Relaxed structures: Zr6FeBi2

One point defect at a time was put into Zr6FeBi2: Zr vacancy (14-fold site); Zr-on-Bi antisite. The perfect cell has 27 atoms. Its lattice was held, and the atoms relaxed.

Zr6FeBi2 (P31m), relaxed in r2SCAN:
{"group": "P31m", "cell": {"a": 7.926, "c": 3.653}, "sites": [["Bi", "2b", "1/3", "2/3", 0.4999], ["Fe", "1a", 0, 0, 0.0006], ["Zr", "3c", 0, 0.2346, 0.4999], ["Zr", "3c", 0, 0.6086, 0]]}

Zr6FeBi2 (P31m), relaxed in PBEsol:
{"group": "P31m", "cell": {"a": 7.858, "c": 3.599}, "sites": [["Bi", "2b", "1/3", "2/3", 0.5001], ["Fe", "1a", 0, 0, 0.9996], ["Zr", "3c", 0, 0.236, 0.5], ["Zr", "3c", 0, 0.6092, 0]]}

A neutral Zr-on-Bi antisite in Zr6FeBi2 (P31m), 27-atom cell, relaxed in r2SCAN:
{"group": "R3", "cell": {"a": 13.728, "c": 10.958}, "sites": [["Bi", "3a", 0, 0, 0.4859], ["Bi", "3a", 0, 0, 0.8485], ["Bi", "9b", 0.005, 0.671, 0.5001], ["Fe", "9b", 0.0048, 0.3258, 0.333], ["Zr", "3a", 0, 0, 0.1636], ["Zr", "9b", 0.0679, 0.8726, 0.6677], ["Zr", "9b", 0.0732, 0.8637, 0.0055], ["Zr", "9b", 0.0765, 0.867, 0.3269], ["Zr", "9b", 0.1543, 0.4113, 0.4986], ["Zr", "9b", 0.1575, 0.4112, 0.8342], ["Zr", "9b", 0.1588, 0.4145, 0.1678]]}

A neutral Zr-on-Bi antisite in Zr6FeBi2 (P31m), 27-atom cell, relaxed in PBEsol:
{"group": "R3", "cell": {"a": 13.61, "c": 10.797}, "sites": [["Bi", "3a", 0, 0, 0.4871], ["Bi", "3a", 0, 0, 0.8481], ["Bi", "9b", 0.004, 0.6703, 0.5], ["Fe", "9b", 0.0056, 0.3381, 0], ["Zr", "3a", 0, 0, 0.1643], ["Zr", "9b", 0.0685, 0.8724, 0.6671], ["Zr", "9b", 0.0754, 0.8675, 0.3283], ["Zr", "9b", 0.0756, 0.8654, 0.0046], ["Zr", "9b", 0.1554, 0.4114, 0.4977], ["Zr", "9b", 0.1588, 0.4121, 0.8328], ["Zr", "9b", 0.159, 0.4144, 0.1697]]}
